Relaxed structures: B5P2AsBi2

In B5P2AsBi2, every B atom was replaced by Al or Ga. Each began in the structure of B5P2AsBi2, and the atoms and the lattice relaxed within its symmetry.

B5P2AsBi2 (C2), relaxed in optPBE-vdW (VASP):
{"group": "C2", "cell": {"a": 11.118, "b": 4.992, "c": 7.855, "beta": 134.78}, "sites": [["As", "2b", 0, 0.944, 0.5], ["B", "2a", 0, 0.2779, 0], ["B", "4c", 0.0671, 0.6853, 0.7647], ["B", "4c", 0.1943, 0.1766, 0.5663], ["Bi", "4c", 0.1982, 0.9512, 0.1052], ["P", "4c", 0.1083, 0.451, 0.31]]}

B5P2AsBi2 (C2), relaxed in r2SCAN+SOC (our DFT code):
{"group": "C2", "cell": {"a": 11.014, "b": 4.946, "c": 7.783, "beta": 134.75}, "sites": [["As", "2b", 0, 0.9439, 0.5], ["B", "2a", 0, 0.2761, 0], ["B", "4c", 0.0677, 0.687, 0.7648], ["B", "4c", 0.1936, 0.1758, 0.5667], ["Bi", "4c", 0.1986, 0.9512, 0.1056], ["P", "4c", 0.108, 0.4509, 0.3099]]}

B5P2AsBi2 (C2), relaxed in PBE0 (our DFT code):
{"group": "C2", "cell": {"a": 10.97, "b": 4.925, "c": 7.754, "beta": 134.77}, "sites": [["As", "2b", 0, 0.9443, 0.5], ["B", "2a", 0, 0.2741, 0], ["B", "4c", 0.0687, 0.6874, 0.7662], ["B", "4c", 0.1937, 0.1765, 0.5675], ["Bi", "4c", 0.1986, 0.9511, 0.1057], ["P", "4c", 0.1079, 0.4509, 0.3099]]}

B5P2AsBi2 (C2), relaxed in HSE06 (our DFT code):
{"group": "C2", "cell": {"a": 10.973, "b": 4.927, "c": 7.756, "beta": 134.77}, "sites": [["As", "2b", 0, 0.9442, 0.5], ["B", "2a", 0, 0.2744, 0], ["B", "4c", 0.0686, 0.6873, 0.766], ["B", "4c", 0.1937, 0.1764, 0.5674], ["Bi", "4c", 0.1985, 0.9511, 0.1057], ["P", "4c", 0.1079, 0.4509, 0.3099]]}

Al5P2AsBi2 (C2), relaxed in PBEsol (our DFT code):
{"group": "C2", "cell": {"a": 13.009, "b": 5.846, "c": 9.205, "beta": 134.76}, "sites": [["Al", "2a", 0, 0.2625, 0], ["Al", "4c", 0.075, 0.6896, 0.7708], ["Al", "4c", 0.195, 0.1799, 0.5764], ["As", "2b", 0, 0.9505, 0.5], ["Bi", "4c", 0.1966, 0.9503, 0.103], ["P", "4c", 0.109, 0.4488, 0.313]]}

Al5P2AsBi2 (C2), relaxed in optPBE-vdW (VASP):
{"group": "C2", "cell": {"a": 13.172, "b": 5.915, "c": 9.319, "beta": 134.79}, "sites": [["Al", "2a", 0, 0.2607, 0], ["Al", "4c", 0.0749, 0.6891, 0.7711], ["Al", "4c", 0.1956, 0.1811, 0.577], ["As", "2b", 0, 0.9502, 0.5], ["Bi", "4c", 0.197, 0.9504, 0.1028], ["P", "4c", 0.1089, 0.4489, 0.3123]]}

Al5P2AsBi2 (C2), relaxed in r2SCAN+SOC (our DFT code):
{"group": "C2", "cell": {"a": 13.037, "b": 5.853, "c": 9.225, "beta": 134.79}, "sites": [["Al", "2a", 0, 0.259, 0], ["Al", "4c", 0.0753, 0.6905, 0.7714], ["Al", "4c", 0.1951, 0.1807, 0.577], ["As", "2b", 0, 0.9502, 0.5], ["Bi", "4c", 0.1975, 0.9504, 0.1034], ["P", "4c", 0.1086, 0.4489, 0.3121]]}

Al5P2AsBi2 (C2), relaxed in PBE0 (our DFT code):
{"group": "C2", "cell": {"a": 13.023, "b": 5.847, "c": 9.214, "beta": 134.81}, "sites": [["Al", "2a", 0, 0.2592, 0], ["Al", "4c", 0.0756, 0.6902, 0.7718], ["Al", "4c", 0.1953, 0.1809, 0.5772], ["As", "2b", 0, 0.95, 0.5], ["Bi", "4c", 0.1973, 0.9504, 0.1032], ["P", "4c", 0.1085, 0.4489, 0.312]]}

Al5P2AsBi2 (C2), relaxed in HSE06 (our DFT code):
{"group": "C2", "cell": {"a": 13.029, "b": 5.85, "c": 9.219, "beta": 134.8}, "sites": [["Al", "2a", 0, 0.2592, 0], ["Al", "4c", 0.0755, 0.6901, 0.7718], ["Al", "4c", 0.1953, 0.1809, 0.5772], ["As", "2b", 0, 0.9501, 0.5], ["Bi", "4c", 0.1973, 0.9504, 0.1032], ["P", "4c", 0.1085, 0.4489, 0.3121]]}

Al5P2AsBi2 (C2), relaxed in LDA (CP2K):
{"group": "C2", "cell": {"a": 12.908, "b": 5.791, "c": 9.132, "beta": 134.86}, "sites": [["Al", "2a", 0, 0.2587, 0], ["Al", "4c", 0.0761, 0.6903, 0.7724], ["Al", "4c", 0.1954, 0.1809, 0.5775], ["As", "2b", 0, 0.9502, 0.5], ["Bi", "4c", 0.1972, 0.9504, 0.1033], ["P", "4c", 0.1083, 0.4489, 0.312]]}

Ga5P2AsBi2 (C2), relaxed in PBEsol (our DFT code):
{"group": "C2", "cell": {"a": 12.96, "b": 5.833, "c": 9.166, "beta": 134.72}, "sites": [["As", "2b", 0, 0.9493, 0.5], ["Bi", "4c", 0.196, 0.9507, 0.1021], ["Ga", "2a", 0, 0.2636, 0], ["Ga", "4c", 0.0752, 0.6884, 0.7712], ["Ga", "4c", 0.1954, 0.1804, 0.5767], ["P", "4c", 0.1086, 0.449, 0.3124]]}

Ga5P2AsBi2 (C2), relaxed in optPBE-vdW (VASP):
{"group": "C2", "cell": {"a": 13.225, "b": 5.949, "c": 9.353, "beta": 134.74}, "sites": [["As", "2b", 0, 0.949, 0.5], ["Bi", "4c", 0.1962, 0.9509, 0.1016], ["Ga", "2a", 0, 0.2617, 0], ["Ga", "4c", 0.0754, 0.6878, 0.7715], ["Ga", "4c", 0.1962, 0.1818, 0.578], ["P", "4c", 0.1085, 0.4491, 0.312]]}

Ga5P2AsBi2 (C2), relaxed in r2SCAN+SOC (our DFT code):
{"group": "C2", "cell": {"a": 13.01, "b": 5.844, "c": 9.201, "beta": 134.78}, "sites": [["As", "2b", 0, 0.9491, 0.5], ["Bi", "4c", 0.197, 0.9508, 0.1028], ["Ga", "2a", 0, 0.2609, 0], ["Ga", "4c", 0.0753, 0.6893, 0.7715], ["Ga", "4c", 0.1954, 0.1807, 0.577], ["P", "4c", 0.1083, 0.4491, 0.3118]]}

Ga5P2AsBi2 (C2), relaxed in PBE0 (our DFT code):
{"group": "C2", "cell": {"a": 13.007, "b": 5.842, "c": 9.202, "beta": 134.8}, "sites": [["As", "2b", 0, 0.9489, 0.5], ["Bi", "4c", 0.1969, 0.9509, 0.1026], ["Ga", "2a", 0, 0.2598, 0], ["Ga", "4c", 0.0759, 0.6893, 0.7724], ["Ga", "4c", 0.1957, 0.1814, 0.5778], ["P", "4c", 0.1081, 0.4491, 0.3115]]}

Ga5P2AsBi2 (C2), relaxed in HSE06 (our DFT code):
{"group": "C2", "cell": {"a": 13.022, "b": 5.849, "c": 9.212, "beta": 134.8}, "sites": [["As", "2b", 0, 0.949, 0.5], ["Bi", "4c", 0.1968, 0.9509, 0.1025], ["Ga", "2a", 0, 0.2599, 0], ["Ga", "4c", 0.0759, 0.6893, 0.7723], ["Ga", "4c", 0.1957, 0.1814, 0.5778], ["P", "4c", 0.1081, 0.4491, 0.3115]]}

Ga5P2AsBi2 (C2), relaxed in LDA (CP2K):
{"group": "C2", "cell": {"a": 12.864, "b": 5.777, "c": 9.097, "beta": 134.84}, "sites": [["As", "2b", 0, 0.9492, 0.5], ["Bi", "4c", 0.1966, 0.9509, 0.1027], ["Ga", "2a", 0, 0.2605, 0], ["Ga", "4c", 0.0762, 0.689, 0.7728], ["Ga", "4c", 0.1957, 0.1813, 0.5774], ["P", "4c", 0.1081, 0.4491, 0.3116]]}
